Tetragonal SrCuH4 from first principles

SrCuH4 was derived from SrCuF4 (I4/mcm) by replacing F by H.

We optimised the atoms and lattice with plane-wave r2SCAN in VASP, keeping the symmetry. For comparison we relaxed it with PBEsol (VASP) and the machine-learned potential SevenNet-0.

Computing times, on virtual CPUs of a shared Intel Xeon server
Method | k-points | One run
r2SCAN (VASP) | 7×7×7 | not given
r2SCAN (GPAW) | 7×7×7 | 2.9 min on 6 CPUs
PBEsol (VASP) | 7×7×7 | not given
HSE06 (VASP) | 4×4×4 | not given
SevenNet-0 | n/a | under 1 s on 1 CPU
One run is the wall time to compute the 12-atom cell from scratch, at fixed geometry with those k-points, plus any analysis of its bands, orbitals and charges, which differs between methods.

A machine-learned potential finds that this structure, once disturbed, distorts and gains at least 142 meV per atom. The density of states is a broadened average over interpolated bands, and can be 20% or more from the value at the Fermi level itself.

The crystal is tetragonal (I4/mcm). Its primitive cell in POSCAR format:
SrCuH4
1.0
-2.7696 2.7696 4.7238
2.7696 -2.7696 4.7238
2.7696 2.7696 -4.7238
H Cu Sr
8 2 2
Direct
0.766 0.266 0.7958
0.234 0.734 0.2042
0.266 0.4702 0.5
0.734 0.5298 0.5
0.4702 0.9702 0.2042
0.5298 0.0298 0.7958
0.9702 0.766 0.5
0.0298 0.234 0.5
0.5 0 0.5
0 0.5 0.5
0.25 0.25 0
0.75 0.75 0

Property | Method and value
Formation energy (eV/atom) | r2SCAN gives −0.100, PBEsol gives −0.080, SevenNet-0 gives −0.134
Volume per atom (Å³) | r2SCAN gives 12.08, PBEsol gives 11.66, SevenNet-0 gives 12.24
Density of states within 0.4 eV of E_F (states/eV per atom) | r2SCAN gives 0.32, PBEsol gives 0.30

It has no band gap in r2SCAN, and the states at the Fermi level are mainly Cu d and H s.

At 0 K, SevenNet-0 finds it unstable, with imaginary vibration at the zone centre (down to 305i cm⁻¹).